Relaxed structures: V3Al

In V3Al, every Al atom was replaced by Fe, Ga or In. Each began in the structure of V3Al, and the atoms and the lattice relaxed within its symmetry.

V3Al (Pm-3n), spin-polarized, relaxed in BEEF-vdW (VASP) (doubtful):
{"group": "Pm-3n", "cell": {"a": 4.807}, "sites": [["Al", "2a", 0, 0, 0], ["V", "6c", 0, 0.5, 0.25]]}

V3Al (Pm-3n), spin-polarized, relaxed in AM05 (VASP):
{"group": "Pm-3n", "cell": {"a": 4.752}, "sites": [["Al", "2a", 0, 0, 0], ["V", "6c", 0, 0.5, 0.25]]}

V3Al (Pm-3n), spin-polarized, relaxed in vdW-DF-C09 (SIESTA) (doubtful):
{"group": "Pm-3n", "cell": {"a": 4.78}, "sites": [["Al", "2a", 0, 0, 0], ["V", "6c", 0, 0.5, 0.25]]}

V3Fe (Pm-3n), relaxed in PBEsol (our DFT code):
{"group": "Pm-3n", "cell": {"a": 4.589}, "sites": [["Fe", "2a", 0, 0, 0], ["V", "6c", 0, 0.5, 0.25]]}

V3Ga (Pm-3n), relaxed in PBEsol (our DFT code):
{"group": "Pm-3n", "cell": {"a": 4.722}, "sites": [["Ga", "2a", 0, 0, 0], ["V", "6c", 0, 0.5, 0.25]]}

V3In (Pm-3n), unstable to distortion according to a learned potential, relaxed in PBEsol (our DFT code):
{"group": "Pm-3n", "cell": {"a": 4.905}, "sites": [["In", "2a", 0, 0, 0], ["V", "6c", 0, 0.5, 0.25]]}

V3In (Pm-3n), unstable to distortion according to a learned potential, relaxed in BEEF-vdW (VASP):
{"group": "Pm-3n", "cell": {"a": 4.979}, "sites": [["In", "2a", 0, 0, 0], ["V", "6c", 0, 0.5, 0.25]]}

V3In (Pm-3n), unstable to distortion according to a learned potential, relaxed in AM05 (VASP):
{"group": "Pm-3n", "cell": {"a": 4.902}, "sites": [["In", "2a", 0, 0, 0], ["V", "6c", 0, 0.5, 0.25]]}

V3In (Pm-3n), unstable to distortion according to a learned potential, relaxed in vdW-DF-C09 (SIESTA):
{"group": "Pm-3n", "cell": {"a": 4.93}, "sites": [["In", "2a", 0, 0, 0], ["V", "6c", 0, 0.5, 0.25]]}

V3Ga (Pm-3n), held on the lattice of V3Al, spin-polarized, relaxed in PBEsol (our DFT code):
{"group": "Pm-3n", "cell": {"a": 4.752}, "sites": [["Ga", "2a", 0, 0, 0], ["V", "6c", 0, 0.5, 0.25]]}

V3Ga (Pm-3n), held on the lattice of V3Al, spin-polarized, relaxed in AM05 (VASP) (doubtful):
{"group": "Pm-3n", "cell": {"a": 4.752}, "sites": [["Ga", "2a", 0, 0, 0], ["V", "6c", 0, 0.5, 0.25]]}

V3Ga (Pm-3n), held on the lattice of V3Al, spin-polarized, relaxed in r2SCAN (our DFT code) (doubtful):
{"group": "Pm-3n", "cell": {"a": 4.786}, "sites": [["Ga", "2a", 0, 0, 0], ["V", "6c", 0, 0.5, 0.25]]}

V3Ga (Pm-3n), held on the lattice of V3Al, spin-polarized, relaxed in HSE06 (our DFT code) (doubtful):
{"group": "Pm-3n", "cell": {"a": 4.763}, "sites": [["Ga", "2a", 0, 0, 0], ["V", "6c", 0, 0.5, 0.25]]}
